Relaxed structures: Mg2Y2Rh4SnSi3

The Si and Sn atoms of Mg2Y2Rh4SnSi3 were arranged in different patterns on the sites that they share. All patterns used one cell of 24 atoms with 8 of these sites, and the atoms and the lattice relaxed.

Mg2Y2Rh4SnSi3 (P1), relaxed in r2SCAN:
24
Lattice="-2.1177 -3.6691 6.7454 2.1166 3.7117 6.7694 -8.4679 -0.0004 0.0007" pbc="T T T"
Rh -6.35 -1.109 2.465
Rh -2.117 -1.109 2.464
Mg -8.468 -0.001 3.428
Mg -4.234 -0.001 3.428
Rh -6.352 1.261 4.382
Rh -2.118 1.261 4.382
Si -6.351 -1.213 4.852
Si -2.117 -1.213 4.852
Si -4.234 2.462 4.912
Si 0 2.462 4.912
Y -6.352 -3.504 6.718
Y -2.118 -3.504 6.717
Y -8.468 -0.166 6.66
Y -4.234 -0.166 6.66
Sn -6.351 1.255 8.407
Sn -2.117 1.256 8.406
Si -8.469 -2.419 8.675
Si -4.235 -2.419 8.675
Rh -6.351 -1.288 9.224
Rh -2.117 -1.287 9.224
Mg -4.235 0.044 10.158
Mg -0.001 0.044 10.158
Rh -6.352 1.24 11.202
Rh -2.118 1.24 11.202

Mg2Y2Rh4SnSi3 (P1), relaxed in PBEsol:
24
Lattice="-2.1105 -3.6577 6.6318 2.1092 3.7038 6.6573 -8.4382 -0.0006 0.0008" pbc="T T T"
Rh -6.328 -1.11 2.399
Rh -2.109 -1.11 2.399
Mg -8.438 -0.002 3.369
Mg -4.219 -0.001 3.368
Rh -6.33 1.261 4.335
Rh -2.111 1.262 4.335
Si -6.329 -1.208 4.787
Si -2.11 -1.208 4.786
Si -4.22 2.456 4.873
Si 0 2.456 4.873
Y -6.33 -3.477 6.611
Y -2.111 -3.477 6.61
Y -8.438 -0.184 6.554
Y -4.219 -0.184 6.554
Sn -6.329 1.255 8.222
Sn -2.11 1.255 8.221
Si -8.44 -2.41 8.516
Si -4.22 -2.41 8.515
Rh -6.329 -1.275 9.067
Rh -2.11 -1.275 9.067
Mg -4.22 0.049 9.981
Mg -0.001 0.049 9.981
Rh -6.33 1.236 11.016
Rh -2.111 1.236 11.015

Mg2Y2Rh4SnSi3 (C2/m), P-1 order with 46% unlike pairs, relaxed in PBEsol:
{"group": "C2/m", "cell": {"a": 13.229, "b": 8.487, "c": 9.865, "beta": 131.98}, "sites": [["Mg", "2a", 0, 0, 0], ["Mg", "2b", 0, 0.5, 0], ["Mg", "4f", 0.25, 0.25, 0.5], ["Rh", "4i", 0.2371, 0.5, 0.3209], ["Rh", "4i", 0.2422, 0, 0.3301], ["Rh", "8j", 0.0107, 0.2568, 0.1614], ["Si", "4i", 0.0619, 0.5, 0.3345], ["Si", "8j", 0.1963, 0.2504, 0.1655], ["Sn", "4i", 0.0314, 0, 0.3332], ["Y", "4h", 0, 0.283, 0.5], ["Y", "4i", 0.2327, 0.5, 0.974]]}

Mg2Y2Rh4SnSi3 (C2/m), relaxed in r2SCAN:
{"group": "C2/m", "cell": {"a": 13.52, "b": 8.483, "c": 9.951, "beta": 132.13}, "sites": [["Mg", "4g", 0, 0.2469, 0], ["Mg", "4i", 0.245, 0, 0.4974], ["Rh", "4i", 0.1532, 0.5, 0.1651], ["Rh", "4i", 0.1833, 0, 0.1909], ["Rh", "8j", 0.1015, 0.2629, 0.3398], ["Si", "4i", 0.0281, 0.5, 0.8354], ["Si", "8j", 0.2206, 0.2451, 0.6653], ["Sn", "4i", 0.0349, 0, 0.8338], ["Y", "2c", 0, 0, 0.5], ["Y", "2d", 0, 0.5, 0.5], ["Y", "4e", 0.25, 0.25, 0]]}

Mg2Y2Rh4SnSi3 (C2/m), relaxed in PBEsol:
{"group": "C2/m", "cell": {"a": 13.301, "b": 8.456, "c": 9.861, "beta": 131.74}, "sites": [["Mg", "4h", 0, 0.254, 0.5], ["Mg", "4i", 0.2444, 0.5, 0.9965], ["Rh", "4i", 0.1539, 0, 0.665], ["Rh", "4i", 0.1853, 0.5, 0.6904], ["Rh", "8j", 0.1004, 0.2367, 0.8398], ["Si", "4i", 0.0308, 0, 0.3359], ["Si", "8j", 0.2186, 0.2554, 0.1652], ["Sn", "4i", 0.036, 0.5, 0.3333], ["Y", "2a", 0, 0, 0], ["Y", "2b", 0, 0.5, 0], ["Y", "4f", 0.25, 0.25, 0.5]]}

Mg2Y2Rh4SnSi3 (P-1), P-1 order with 42% unlike pairs, relaxed in PBEsol:
{"group": "P-1", "cell": {"a": 7.839, "b": 7.883, "c": 8.463, "alpha": 105.77, "beta": 105.16, "gamma": 114.91}, "sites": [["Mg", "2i", 0.0007, 0.4992, 0.246], ["Mg", "2i", 0.4977, 0.0074, 0.7512], ["Rh", "2i", 0.0935, 0.7349, 0.583], ["Rh", "2i", 0.103, 0.7572, 0.0887], ["Rh", "2i", 0.4107, 0.7669, 0.9085], ["Rh", "2i", 0.4111, 0.7643, 0.4297], ["Si", "2i", 0.2224, 0.9461, 0.9162], ["Si", "2i", 0.2244, 0.9404, 0.4167], ["Si", "2i", 0.28, 0.5527, 0.5841], ["Sn", "2i", 0.3013, 0.5331, 0.0822], ["Y", "2i", 0.2174, 0.2189, 0.7176], ["Y", "2i", 0.2418, 0.2322, 0.2604]]}
